Relaxed structures: Ta2PdSe6

One point defect at a time was put into Ta2PdSe6: Se vacancy (site 2 of 3); Pd-on-Se antisite (site 3 of 3); Ta vacancy. The perfect cell has 27 atoms. Its lattice was held, and the atoms relaxed.

Ta2PdSe6 (C2/m), relaxed in r2SCAN+rVV10:
{"group": "C2/m", "cell": {"a": 12.63, "b": 3.379, "c": 10.504, "beta": 116.46}, "sites": [["Pd", "2a", 0, 0, 0], ["Se", "4i", 0.0081, 0, 0.2386], ["Se", "4i", 0.1599, 0.5, 0.5397], ["Se", "4i", 0.2167, 0, 0.1262], ["Ta", "4i", 0.1803, 0.5, 0.2908]]}

A neutral Se vacancy (site 2 of 3) in Ta2PdSe6 (C2/m), 27-atom cell, relaxed in r2SCAN+rVV10:
26
Lattice="6.3147 -5.0687 0.074 6.3147 5.0687 0.074 -4.7904 0 9.3476" pbc="T T T"
Pd 0.074 0 0.257
Se 8.436 -1.814 1.282
Se 8.436 1.814 1.282
Se 5.225 -1.643 2.28
Se -1.125 0 2.322
Se 5.225 1.643 2.28
Ta 0.742 -1.7 2.736
Ta 0.742 1.7 2.736
Ta 7.221 0 2.8
Se 2.172 0 4.029
Se 2.068 -3.379 4.336
Se 2.068 3.379 4.336
Se 5.749 -3.356 5.146
Se 5.749 3.356 5.146
Se 5.795 0 5.16
Ta 0.657 0 6.617
Ta 6.994 -1.672 6.791
Ta 6.994 1.672 6.791
Se 2.582 -1.677 7.165
Se 2.582 1.677 7.165
Se -3.692 0 7.257
Se -0.588 -1.661 8.19
Se -0.588 1.661 8.19
Se 5.746 0 8.304
Pd 1.527 -1.755 9.412
Pd 1.527 1.755 9.412

A neutral Se vacancy (site 2 of 3) in Ta2PdSe6 (C2/m), 27-atom cell, relaxed in rVV10:
26
Lattice="6.3441 -5.1357 0.0651 6.3441 5.1357 0.0651 -4.8278 0 9.5091" pbc="T T T"
Pd 0.094 0 0.259
Se 8.512 -1.843 1.302
Se 8.512 1.843 1.302
Se 5.225 -1.661 2.315
Se 5.225 1.661 2.315
Se -1.153 0 2.355
Ta 0.743 -1.726 2.77
Ta 7.259 0 2.833
Ta 0.743 1.726 2.77
Se 2.211 0 4.062
Se 2.094 -3.424 4.411
Se 2.094 3.424 4.411
Se 5.749 -3.405 5.215
Se 5.788 0 5.234
Se 5.749 3.405 5.215
Ta 0.639 0 6.738
Ta 7.009 -1.695 6.898
Ta 7.009 1.695 6.898
Se 2.598 -1.696 7.277
Se 2.598 1.696 7.277
Se -3.703 0 7.38
Se -0.638 -1.685 8.326
Se -0.638 1.685 8.326
Se 5.727 0 8.422
Pd 1.522 -1.795 9.57
Pd 1.522 1.795 9.57

A neutral Pd-on-Se antisite (site 3 of 3) in Ta2PdSe6 (C2/m), 27-atom cell, relaxed in r2SCAN+rVV10:
27
Lattice="6.3147 -5.0687 0.074 6.3147 5.0687 0.074 -4.7904 0 9.3476" pbc="T T T"
Pd 0.069 0 0.103
Se 8.422 -1.7 1.262
Se 8.422 1.7 1.262
Se 2.217 0 1.409
Se 5.282 -1.673 2.258
Se -1.057 0 2.299
Se 5.282 1.673 2.258
Ta 0.847 -1.705 2.778
Ta 7.221 0 2.796
Ta 0.847 1.705 2.778
Se 2.091 -3.35 4.345
Pd 2.13 0 4.346
Se 2.091 3.35 4.345
Se 5.735 -3.369 5.142
Se 5.755 0 5.149
Se 5.735 3.369 5.142
Ta 0.583 0 6.622
Ta 6.947 -1.703 6.758
Ta 6.947 1.703 6.758
Se 2.548 -1.657 7.086
Se 2.548 1.657 7.086
Se 8.876 0 7.327
Se -0.629 -1.693 8.195
Se -0.629 1.693 8.195
Se 5.786 0 8.359
Pd 1.523 -1.679 9.366
Pd 1.523 1.679 9.366

A neutral Pd-on-Se antisite (site 3 of 3) in Ta2PdSe6 (C2/m), 27-atom cell, relaxed in rVV10:
27
Lattice="6.3441 -5.1357 0.0651 6.3441 5.1357 0.0651 -4.8278 0 9.5091" pbc="T T T"
Pd 0.059 0 0.097
Se 8.5 -1.72 1.28
Se 8.5 1.72 1.28
Se 2.253 0 1.42
Se 5.285 -1.698 2.293
Se -1.079 0 2.34
Se 5.285 1.698 2.293
Ta 0.859 -1.73 2.811
Ta 7.254 0 2.824
Ta 0.859 1.73 2.811
Se 2.11 -3.398 4.418
Pd 2.174 0 4.42
Se 2.11 3.398 4.418
Se 5.735 -3.417 5.211
Se 5.739 0 5.222
Se 5.735 3.417 5.211
Ta 0.578 0 6.739
Ta 6.957 -1.726 6.865
Ta 6.957 1.726 6.865
Se 2.569 -1.683 7.204
Se 2.569 1.683 7.204
Se 8.917 0 7.427
Se -0.677 -1.713 8.326
Se -0.677 1.713 8.326
Se 5.749 0 8.471
Pd 1.518 -1.712 9.522
Pd 1.518 1.712 9.522

A neutral Ta vacancy in Ta2PdSe6 (C2/m), 27-atom cell, relaxed in r2SCAN+rVV10:
26
Lattice="6.3147 -5.0687 0.074 6.3147 5.0687 0.074 -4.7904 0 9.3476" pbc="T T T"
Pd 6.395 -1.707 0.101
Se 2.176 0.014 1.193
Se 8.437 1.674 1.314
Se 8.486 -1.63 1.437
Se -1.058 -0.025 2.14
Se 5.215 -1.729 2.242
Se 5.219 1.732 2.231
Ta 0.867 -1.657 2.69
Ta 0.849 1.663 2.686
Ta 7.037 0.058 2.843
Se 2.057 -0.016 4.298
Se 8.338 1.635 4.405
Se 7.851 -1.802 4.685
Se -0.584 -1.577 5.049
Se 5.428 0.201 5.022
Se 5.897 -3.168 5.114
Ta 0.649 0.081 6.709
Ta 6.803 1.587 6.666
Se 2.721 -4.485 7.252
Se 2.754 -1.817 7.27
Se 2.829 1.057 7.329
Se -0.535 -1.722 8.199
Se 5.826 -0.073 8.22
Se -0.537 1.636 8.203
Pd 1.599 -4.888 9.373
Pd 1.577 1.447 9.402

A neutral Ta vacancy in Ta2PdSe6 (C2/m), 27-atom cell, relaxed in rVV10:
26
Lattice="6.3441 -5.1357 0.0651 6.3441 5.1357 0.0651 -4.8278 0 9.5091" pbc="T T T"
Pd 6.423 -1.725 0.099
Se 2.216 0.016 1.217
Se 8.51 1.708 1.327
Se 8.565 -1.649 1.452
Se -1.087 -0.019 2.188
Se 5.223 -1.747 2.284
Se 5.227 1.753 2.263
Ta 0.869 -1.673 2.731
Ta 0.858 1.692 2.726
Ta 7.089 0.06 2.87
Se 2.079 -0.016 4.375
Se 8.395 1.666 4.476
Se 7.933 -1.808 4.729
Se 5.441 0.194 5.089
Se 5.902 -3.214 5.188
Se 5.72 3.532 5.199
Ta 0.629 0.08 6.825
Ta 6.825 1.601 6.787
Se 2.722 -4.622 7.349
Se 2.742 -1.823 7.378
Se 2.833 1.124 7.424
Se -0.588 -1.751 8.338
Se 5.802 -0.095 8.341
Se -0.594 1.665 8.33
Pd 1.586 -4.982 9.524
Pd 1.568 1.482 9.547
